Relaxed structures: InPbTe2

The amount of Cl in InPbTe2 was varied, by putting it in place of one Te atom in cells of 28, 16 and 8 atoms. In each cell the atoms and the lattice relaxed.

Cl substituting for Te in InPbTe2 (R-3m), 7.14% Cl, relaxed in PBE (VASP):
{"group": "R3", "cell": {"a": 12.02, "c": 22.514}, "sites": [["Cl", "3a", 0, 0, 0.9599], ["In", "3a", 0, 0, 0.7138], ["In", "9b", 0.0473, 0.2369, 0.3809], ["In", "9b", 0.1441, 0.715, 0.7144], ["Pb", "3a", 0, 0, 0.2152], ["Pb", "9b", 0.048, 0.2392, 0.8792], ["Pb", "9b", 0.1427, 0.7145, 0.215], ["Te", "3a", 0, 0, 0.4604], ["Te", "9b", 0.0392, 0.2334, 0.6348], ["Te", "9b", 0.048, 0.2478, 0.131], ["Te", "9b", 0.148, 0.7129, 0.9679], ["Te", "9b", 0.1493, 0.719, 0.4603]]}

Cl substituting for Te in InPbTe2 (R-3m), 12.5% Cl, relaxed in PBE (VASP):
{"group": "R3m", "cell": {"a": 9.065, "c": 22.557}, "sites": [["Cl", "3a", 0, 0, 0.7486], ["In", "3a", 0, 0, 0.4986], ["In", "9b", 0.17, 0.34, 0.8347], ["Pb", "3a", 0, 0, 0.9989], ["Pb", "9b", 0.1674, 0.3348, 0.3333], ["Te", "3a", 0, 0, 0.2538], ["Te", "9b", 0.0021, 0.5011, 0.2464], ["Te", "9b", 0.1681, 0.3363, 0.0856]]}

Cl substituting for Te in InPbTe2 (R-3m), 25% Cl, relaxed in PBE (VASP):
8
Lattice="-2.2672 3.9269 0 2.2672 3.9269 0 -2.2672 1.309 -15.2314" pbc="T T T"
In 0 5.236 -15.225
Cl -2.267 6.545 -13.183
Pb -2.267 3.927 -11.388
Te 0 5.236 -9.596
In 0 2.618 -7.543
Te -2.267 3.927 -5.882
Pb 0 5.236 -3.78
Te 0 2.618 -1.945
